Relaxed structures: TiFe2Al

Superlattices of TiFe2Al and HfFe2Al were built with (001) interfaces. Each has n planes of Ti and then n of Hf, and n was varied. Each stands free: its atoms and lattice relaxed, so the two kinds of layer share one in-plane lattice. The two pure crystals are given unstrained, in the same structure.

TiFe2Al (Fm-3m), spin-polarized, relaxed in PBEsol (VASP):
{"group": "Fm-3m", "cell": {"a": 5.755}, "sites": [["Al", "4b", 0, 0, 0.5], ["Fe", "8c", 0.25, 0.25, 0.25], ["Ti", "4a", 0, 0, 0]]}

HfTiFe4Al2 (P4/mmm), 1 + 1 superlattice, spin-polarized, relaxed in r2SCAN (VASP):
{"group": "P4/mmm", "cell": {"a": 4.164, "c": 5.88}, "sites": [["Al", "1b", 0, 0, 0.5], ["Al", "1c", 0.5, 0.5, 0], ["Fe", "4i", 0, 0.5, 0.2611], ["Hf", "1a", 0, 0, 0], ["Ti", "1d", 0.5, 0.5, 0.5]]}

HfFe2Al (Fm-3m), spin-polarized, relaxed in PBEsol (VASP):
{"group": "Fm-3m", "cell": {"a": 5.944}, "sites": [["Al", "4b", 0, 0, 0.5], ["Fe", "8c", 0.25, 0.25, 0.25], ["Hf", "4a", 0, 0, 0]]}

HfFe2Al (Fm-3m), spin-polarized, relaxed in r2SCAN (VASP):
{"group": "Fm-3m", "cell": {"a": 5.972}, "sites": [["Al", "4b", 0, 0, 0.5], ["Fe", "8c", 0.25, 0.25, 0.25], ["Hf", "4a", 0, 0, 0]]}
